Relaxed structures: B2PSb

Biaxial strain was applied to B2PSb in the (0001) plane. Positive strain is tensile. Indices refer to the conventional cell of the ordered crystal (R3m). The atoms and the rest of the lattice relaxed, so that the only stress is the imposed one.

B2PSb (R3m), relaxed in PBEsol (Quantum ESPRESSO):
{"group": "R3m", "cell": {"a": 3.452, "c": 16.995}, "sites": [["B", "3a", 0, 0, 0.5097], ["B", "3a", 0, 0, 0.9916], ["P", "3a", 0, 0, 0.6231], ["Sb", "3a", 0, 0, 0.1256]]}

B2PSb (R3m), relaxed in revPBE+D3(BJ)+SOC (VASP):
{"group": "R3m", "cell": {"a": 3.427, "c": 16.914}, "sites": [["B", "3a", 0, 0, 0.0087], ["B", "3a", 0, 0, 0.4897], ["P", "3a", 0, 0, 0.3768], ["Sb", "3a", 0, 0, 0.8747]]}

B2PSb (R3m), relaxed in rev-vdW-DF2 (CP2K):
{"group": "R3m", "cell": {"a": 3.492, "c": 17.163}, "sites": [["B", "3a", 0, 0, 0.5098], ["B", "3a", 0, 0, 0.9915], ["P", "3a", 0, 0, 0.6227], ["Sb", "3a", 0, 0, 0.126]]}

B2PSb (R3m), +1% biaxial strain in the (0001) plane, relaxed in PBEsol (Quantum ESPRESSO):
{"group": "R3m", "cell": {"a": 3.487, "c": 16.95}, "sites": [["B", "3a", 0, 0, 0.0084], ["B", "3a", 0, 0, 0.4907], ["P", "3a", 0, 0, 0.3769], ["Sb", "3a", 0, 0, 0.874]]}

B2PSb (R3m), +1% biaxial strain in the (0001) plane, relaxed in revPBE+D3(BJ)+SOC (VASP):
{"group": "R3m", "cell": {"a": 3.461, "c": 16.876}, "sites": [["B", "3a", 0, 0, 0.5098], ["B", "3a", 0, 0, 0.9913], ["P", "3a", 0, 0, 0.6232], ["Sb", "3a", 0, 0, 0.1257]]}

B2PSb (R3m), +1% biaxial strain in the (0001) plane, relaxed in rev-vdW-DF2 (CP2K):
{"group": "R3m", "cell": {"a": 3.526, "c": 17.123}, "sites": [["B", "3a", 0, 0, 0.5094], ["B", "3a", 0, 0, 0.9916], ["P", "3a", 0, 0, 0.6228], ["Sb", "3a", 0, 0, 0.1263]]}

B2PSb (R3m), +2% biaxial strain in the (0001) plane, relaxed in PBEsol (Quantum ESPRESSO):
{"group": "R3m", "cell": {"a": 3.521, "c": 16.909}, "sites": [["B", "3a", 0, 0, 0.0083], ["B", "3a", 0, 0, 0.4911], ["P", "3a", 0, 0, 0.3768], ["Sb", "3a", 0, 0, 0.8737]]}

B2PSb (R3m), +2% biaxial strain in the (0001) plane, relaxed in revPBE+D3(BJ)+SOC (VASP):
{"group": "R3m", "cell": {"a": 3.496, "c": 16.84}, "sites": [["B", "3a", 0, 0, 0.5094], ["B", "3a", 0, 0, 0.9913], ["P", "3a", 0, 0, 0.6232], ["Sb", "3a", 0, 0, 0.126]]}

B2PSb (R3m), +2% biaxial strain in the (0001) plane, relaxed in rev-vdW-DF2 (CP2K):
{"group": "R3m", "cell": {"a": 3.561, "c": 17.084}, "sites": [["B", "3a", 0, 0, 0.0084], ["B", "3a", 0, 0, 0.491], ["P", "3a", 0, 0, 0.3772], ["Sb", "3a", 0, 0, 0.8735]]}

B2PSb (R3m), +3% biaxial strain in the (0001) plane, relaxed in PBEsol (Quantum ESPRESSO):
{"group": "R3m", "cell": {"a": 3.556, "c": 16.868}, "sites": [["B", "3a", 0, 0, 0.5085], ["B", "3a", 0, 0, 0.9917], ["P", "3a", 0, 0, 0.6232], ["Sb", "3a", 0, 0, 0.1266]]}

B2PSb (R3m), +3% biaxial strain in the (0001) plane, relaxed in revPBE+D3(BJ)+SOC (VASP):
{"group": "R3m", "cell": {"a": 3.53, "c": 16.807}, "sites": [["B", "3a", 0, 0, 0.509], ["B", "3a", 0, 0, 0.9914], ["P", "3a", 0, 0, 0.6233], ["Sb", "3a", 0, 0, 0.1264]]}

B2PSb (R3m), +3% biaxial strain in the (0001) plane, relaxed in LAK (VASP):
{"group": "R3m", "cell": {"a": 3.605, "c": 17.124}, "sites": [["B", "3a", 0, 0, 0.5087], ["B", "3a", 0, 0, 0.9919], ["P", "3a", 0, 0, 0.6224], ["Sb", "3a", 0, 0, 0.127]]}

B2PSb (R3m), +3% biaxial strain in the (0001) plane, relaxed in rev-vdW-DF2 (CP2K):
{"group": "R3m", "cell": {"a": 3.596, "c": 17.047}, "sites": [["B", "3a", 0, 0, 0.0083], ["B", "3a", 0, 0, 0.4914], ["P", "3a", 0, 0, 0.3772], ["Sb", "3a", 0, 0, 0.8732]]}

B2PSb (R3m), +3% biaxial strain in the (0001) plane, other dimensions held, relaxed in PBEsol (Quantum ESPRESSO):
{"group": "R3m", "cell": {"a": 3.556, "c": 16.995}, "sites": [["B", "3a", 0, 0, 0.5087], ["B", "3a", 0, 0, 0.9918], ["P", "3a", 0, 0, 0.623], ["Sb", "3a", 0, 0, 0.1265]]}

B2PSb (R3m), +3% biaxial strain in the (0001) plane, other dimensions held, relaxed in revPBE+D3(BJ)+SOC (VASP):
{"group": "R3m", "cell": {"a": 3.53, "c": 16.915}, "sites": [["B", "3a", 0, 0, 0.5092], ["B", "3a", 0, 0, 0.9914], ["P", "3a", 0, 0, 0.6231], ["Sb", "3a", 0, 0, 0.1263]]}

B2PSb (R3m), +3% biaxial strain in the (0001) plane, other dimensions held, relaxed in rev-vdW-DF2 (CP2K):
{"group": "R3m", "cell": {"a": 3.596, "c": 17.163}, "sites": [["B", "3a", 0, 0, 0.0083], ["B", "3a", 0, 0, 0.4912], ["P", "3a", 0, 0, 0.3773], ["Sb", "3a", 0, 0, 0.8732]]}
